Ba2BiAsO6 (Fm-3m)

Ba2BiAsO6 was built from BaBiO3 (R-3) by replacing 50% of the Bi by Sb in an ordered pattern, then replacing Sb by As.

Method
Structure relaxed by PBEsol in the program VASP. Relaxed separately: the hybrid HSE06 (VASP) and the machine-learned potential MACE-MPA-0.

Computing times, on virtual CPUs of a shared Intel Xeon server
Method | k-points | One run
PBEsol (VASP) | 6×6×6 | 2.1 min on 1 CPU
r2SCAN (VASP) | 6×6×6 | 2 min on 2 CPUs
rMS-RPBEl (VASP) | 6×6×6 | 3.3 min on 2 CPUs
DD-PBE0 (VASP) | 3×3×3 | 2.8 min on 4 CPUs
HSE06 (VASP) | 3×3×3 | 3.6 min on 16 CPUs
MACE-MPA-0 | n/a | under 1 s on 1 CPU
One run is the wall time to compute the 10-atom cell from scratch, at fixed geometry with those k-points, plus any analysis of its bands, orbitals and charges, which differs between methods. One run of DD-PBE0 (VASP) leaves out the run for its permittivity. Semilocal runs correct the energies, forces and stresses of HSE06 (VASP) for a coarse k-mesh, and a single run's time leaves them out.

Spin-orbit coupling is left out of the properties listed below, though the crystal holds Bi. A static permittivity above about 25 can be sensitive to the pseudopotential for Ba. Programs then differ by 10 to 40%, and two that agree can share an error. The HSE06 k-mesh is coarse, which can put its gap about 0.05 eV off.

Structure
The crystal is cubic (Fm-3m). Its primitive cell in POSCAR format:
Ba2BiAsO6
1.0
0 -3.3941 4.8
2.9394 1.6971 4.8
-2.9394 1.6971 4.8
O Ba As Bi
6 2 1 1
Direct
0.7749 0.2251 0.2251
0.2251 0.7749 0.7749
0.2251 0.7749 0.2251
0.7749 0.2251 0.7749
0.2251 0.2251 0.7749
0.7749 0.7749 0.2251
0.25 0.25 0.25
0.75 0.75 0.75
0 0 0
0.5 0.5 0.5

Stability
At 0 K, PBEsol finds it unstable, with imaginary vibration at the zone centre (down to 35i cm⁻¹), though PBEsol in the program GPAW finds no imaginary vibration at the zone centre.

Properties
Property | Method and value
Band gap (eV) | PBEsol gives 1.50, HSE06 gives 2.62
Formation energy (eV/atom) | PBEsol gives −2.079, HSE06 gives −2.002, MACE-MPA-0 gives −2.071
Volume per atom (Å³) | PBEsol gives 14.37, HSE06 gives 14.38, MACE-MPA-0 gives 15.07
Mean static permittivity | PBEsol gives 42.6

In PBEsol the gap is indirect; the valence edge is mainly O p and Bi s; the conduction edge is mainly Bi p and As s.